Crystal record: BaMgHfTiO6 (Pmmm)

This crystal was derived from Sr2HfTiO6 (P4/mmm; itself made from SrTiO3 by substitution) by replacing 50% of the Sr by Ba in an ordered pattern, then replacing Sr by Mg.

PBEsol: plane-wave DFT (VASP), gave the structure
SevenNet-l3i5: machine-learned potential, relaxed for itself

Computing times, on virtual CPUs of a shared server
Method | k-points | One run
PBEsol (VASP) | 5×5×7 | 2.7 min on 1 CPU
SevenNet-l3i5 | n/a | 1.2 s on 1 CPU
One run is the wall time to compute the 10-atom cell from scratch, at fixed geometry with those k-points, plus any analysis of its bands, orbitals and charges, which differs between methods.

A machine-learned potential finds that this structure, once disturbed, distorts and gains at least 162 meV per atom.

{"space_group": "Pmmm (No. 47)", "abc_angstrom": [4.009, 5.64, 5.65], "angles": [90, 90, 90], "sites": [["O", "4v", 0.5, 0.2371, 0.2495], ["O", "1a", 0, 0, 0], ["O", "1g", 0, 0.5, 0.5], ["Ti", "1b", 0.5, 0, 0], ["Ba", "1e", 0, 0.5, 0], ["Mg", "1c", 0, 0, 0.5], ["Hf", "1h", 0.5, 0.5, 0.5]]}

Hf has 6 O at 2.00 to 2.05 Å; Ti has 6 O at 1.94 to 2.00 Å.

Property | PBEsol | SevenNet-l3i5
Band gap (eV) | 2.16 | n/a
Formation energy (eV/atom) | −2.991 | −2.872
Volume per atom (Å³) | 12.77 | 13.20
Harmonic-mean electron mass (m_e) | 0.483 | n/a

In PBEsol the gap is indirect; the valence edge is mainly O p; the conduction edge is mainly Ti d and Mg s. mBJ in the program VASP has no result, as it failed a test of convergence.

At 0 K, SevenNet-l3i5 finds it unstable, with imaginary vibration at the zone centre (down to 259i cm⁻¹).